Relaxed structures: Al6As5Sb

Biaxial strain was applied to Al6As5Sb in the (0001) plane. Positive strain is tensile. Indices refer to the conventional cell of the ordered crystal (P3m1). The atoms and the rest of the lattice relaxed, so that the only stress is the imposed one.

Al6As5Sb (P3m1), -0.5% biaxial strain in the (0001) plane, relaxed in PBE (VASP):
{"group": "P3m1", "cell": {"a": 4.091, "c": 20.219}, "sites": [["Al", "1a", 0, 0, 0.0021], ["Al", "1a", 0, 0, 0.4909], ["Al", "1b", "1/3", "2/3", 0.165], ["Al", "1b", "1/3", "2/3", 0.6766], ["Al", "1c", "2/3", "1/3", 0.328], ["Al", "1c", "2/3", "1/3", 0.8391], ["As", "1a", 0, 0, 0.125], ["As", "1b", "1/3", "2/3", 0.2879], ["As", "1b", "1/3", "2/3", 0.7992], ["As", "1c", "2/3", "1/3", 0.4509], ["As", "1c", "2/3", "1/3", 0.962], ["Sb", "1a", 0, 0, 0.6234]]}

Al6As5Sb (P3m1), +0.5% biaxial strain in the (0001) plane, relaxed in PBE (VASP):
{"group": "P3m1", "cell": {"a": 4.132, "c": 20.12}, "sites": [["Al", "1a", 0, 0, 0.0018], ["Al", "1a", 0, 0, 0.4906], ["Al", "1b", "1/3", "2/3", 0.1647], ["Al", "1b", "1/3", "2/3", 0.6761], ["Al", "1c", "2/3", "1/3", 0.3277], ["Al", "1c", "2/3", "1/3", 0.8387], ["As", "1a", 0, 0, 0.1253], ["As", "1b", "1/3", "2/3", 0.2883], ["As", "1b", "1/3", "2/3", 0.7994], ["As", "1c", "2/3", "1/3", 0.4513], ["As", "1c", "2/3", "1/3", 0.9623], ["Sb", "1a", 0, 0, 0.6239]]}

Al6As5Sb (P3m1), +1% biaxial strain in the (0001) plane, relaxed in PBE (VASP):
{"group": "P3m1", "cell": {"a": 4.152, "c": 20.072}, "sites": [["Al", "1a", 0, 0, 0.0016], ["Al", "1a", 0, 0, 0.4905], ["Al", "1b", "1/3", "2/3", 0.1646], ["Al", "1b", "1/3", "2/3", 0.6759], ["Al", "1c", "2/3", "1/3", 0.3275], ["Al", "1c", "2/3", "1/3", 0.8385], ["As", "1a", 0, 0, 0.1254], ["As", "1b", "1/3", "2/3", 0.2884], ["As", "1b", "1/3", "2/3", 0.7995], ["As", "1c", "2/3", "1/3", 0.4514], ["As", "1c", "2/3", "1/3", 0.9624], ["Sb", "1a", 0, 0, 0.6241]]}

Al6As5Sb (P3m1), +1% biaxial strain in the (0001) plane, other dimensions held, relaxed in PBE (VASP):
{"group": "P3m1", "cell": {"a": 4.152, "c": 20.168}, "sites": [["Al", "1a", 0, 0, 0.0017], ["Al", "1a", 0, 0, 0.4907], ["Al", "1b", "1/3", "2/3", 0.1647], ["Al", "1b", "1/3", "2/3", 0.676], ["Al", "1c", "2/3", "1/3", 0.3277], ["Al", "1c", "2/3", "1/3", 0.8386], ["As", "1a", 0, 0, 0.1253], ["As", "1b", "1/3", "2/3", 0.2883], ["As", "1b", "1/3", "2/3", 0.7994], ["As", "1c", "2/3", "1/3", 0.4513], ["As", "1c", "2/3", "1/3", 0.9623], ["Sb", "1a", 0, 0, 0.6241]]}
